In3GaAl2N3AsP2 (P1)

In3GaAl2N3AsP2 was built from Ga4Al2N3P3 (R3; itself made from GaN by substitution) by replacing 33.3% of the P by As in an ordered pattern, then replacing 75% of the Ga by In in an ordered pattern.

The geometry is from r2SCAN (VASP, 520 eV cutoff). Single-point runs followed with the hybrid HSE06 (VASP). Values from PBEsol (VASP) follow a separate relaxation.

Computing times, on virtual CPUs of a shared Intel Xeon server
Method | k-points | One run
r2SCAN (VASP) | 6×6×6 | 4.3 min on 16 CPUs
PBEsol (VASP) | 6×6×6 | 2.6 min on 8 CPUs
HSE06 (VASP) | 6×6×6 | 2.6 h on 16 CPUs
One run is the wall time to compute the 12-atom cell from scratch, at fixed geometry with those k-points, plus any analysis of its bands, orbitals and charges, which differs between methods. HSE06 (VASP) takes its exact exchange from every second k-point along each axis.

The formation energy's elemental references include orthorhombic P. HSE06 tends to make a metal's bands too wide and its moments too large, so a GGA is often nearer to measurement. The density of states is a broadened average over interpolated bands, and can be 20% or more from the value at the Fermi level itself.

The crystal is triclinic, P1 (No. 1), with a = 6.313 Å, b = 6.330 Å, c = 7.141 Å, α = 63.7°, β = 89.5°, γ = 60.2°. Its sites are N (0.962, 0.452, 0.897), (0.582, 0.081, 0.870), (0.346, 0.698, 0.886); Al (0.318, 0.371, 0.950), (0.655, 0.688, 0.969); As (0.143, 0.728, 0.373); P (0.769, 0.419, 0.373), (0.452, 0.125, 0.338); In (0.827, 0.649, 0.547), (0.987, 0.024, 0.961), (0.189, 0.983, 0.536); Ga (0.519, 0.281, 0.550).

Method | Formation energy (eV/atom) | Volume per atom (Å³) | Density of states within 0.4 eV of E_F (states/eV per atom)
r2SCAN | −0.285 | 17.80 | 0.15
HSE06 | n/a | n/a | 0.09
PBEsol | −0.188 | 17.63 | 0.22

It has no band gap in r2SCAN. It has none in HSE06 either.

At 0 K, the machine-learned potential PET-OMat-S finds no imaginary vibration at the zone centre. Its r2SCAN energy of mixing from Ga4Al2N3AsP2 and In4Al2N3AsP2 in the R3 structure is −22 meV/atom.